Relaxed structures: ScAuSn

Hydrostatic pressure was applied to ScAuSn. The atoms and the lattice relaxed at each pressure.

ScAuSn (F-43m), relaxed in PBEsol (VASP):
{"group": "F-43m", "cell": {"a": 6.42}, "sites": [["Au", "4c", 0.25, 0.25, 0.25], ["Sc", "4b", 0, 0, 0.5], ["Sn", "4a", 0, 0, 0]]}

ScAuSn (F-43m), relaxed in optB88-vdW (CP2K):
{"group": "F-43m", "cell": {"a": 6.52}, "sites": [["Au", "4c", 0.25, 0.25, 0.25], ["Sc", "4b", 0, 0, 0.5], ["Sn", "4a", 0, 0, 0]]}

ScAuSn (F-43m), at 0.5 GPa, relaxed in PBEsol (VASP):
{"group": "F-43m", "cell": {"a": 6.41}, "sites": [["Au", "4c", 0.25, 0.25, 0.25], ["Sc", "4b", 0, 0, 0.5], ["Sn", "4a", 0, 0, 0]]}

ScAuSn (F-43m), at 0.5 GPa, relaxed in r2SCAN (VASP):
{"group": "F-43m", "cell": {"a": 6.456}, "sites": [["Au", "4c", 0.25, 0.25, 0.25], ["Sc", "4b", 0, 0, 0.5], ["Sn", "4a", 0, 0, 0]]}

ScAuSn (F-43m), at 0.5 GPa, relaxed in optB88-vdW (CP2K):
{"group": "F-43m", "cell": {"a": 6.508}, "sites": [["Au", "4c", 0.25, 0.25, 0.25], ["Sc", "4b", 0, 0, 0.5], ["Sn", "4a", 0, 0, 0]]}

ScAuSn (F-43m), at 1 GPa, relaxed in PBEsol (VASP):
{"group": "F-43m", "cell": {"a": 6.4}, "sites": [["Au", "4c", 0.25, 0.25, 0.25], ["Sc", "4b", 0, 0, 0.5], ["Sn", "4a", 0, 0, 0]]}

ScAuSn (F-43m), at 1 GPa, relaxed in r2SCAN (VASP):
{"group": "F-43m", "cell": {"a": 6.446}, "sites": [["Au", "4c", 0.25, 0.25, 0.25], ["Sc", "4b", 0, 0, 0.5], ["Sn", "4a", 0, 0, 0]]}

ScAuSn (F-43m), at 1 GPa, relaxed in optB88-vdW (CP2K):
{"group": "F-43m", "cell": {"a": 6.496}, "sites": [["Au", "4c", 0.25, 0.25, 0.25], ["Sc", "4b", 0, 0, 0.5], ["Sn", "4a", 0, 0, 0]]}

ScAuSn (F-43m), at 1.5 GPa, relaxed in PBEsol (VASP):
{"group": "F-43m", "cell": {"a": 6.39}, "sites": [["Au", "4c", 0.25, 0.25, 0.25], ["Sc", "4b", 0, 0, 0.5], ["Sn", "4a", 0, 0, 0]]}

ScAuSn (F-43m), at 1.5 GPa, relaxed in LDA (Quantum ESPRESSO):
{"group": "F-43m", "cell": {"a": 6.327}, "sites": [["Au", "4c", 0.25, 0.25, 0.25], ["Sc", "4b", 0, 0, 0.5], ["Sn", "4a", 0, 0, 0]]}

ScAuSn (F-43m), at 1.5 GPa, relaxed in r2SCAN (VASP):
{"group": "F-43m", "cell": {"a": 6.436}, "sites": [["Au", "4c", 0.25, 0.25, 0.25], ["Sc", "4b", 0, 0, 0.5], ["Sn", "4a", 0, 0, 0]]}

ScAuSn (F-43m), at 1.5 GPa, relaxed in optB88-vdW (CP2K):
{"group": "F-43m", "cell": {"a": 6.485}, "sites": [["Au", "4c", 0.25, 0.25, 0.25], ["Sc", "4b", 0, 0, 0.5], ["Sn", "4a", 0, 0, 0]]}
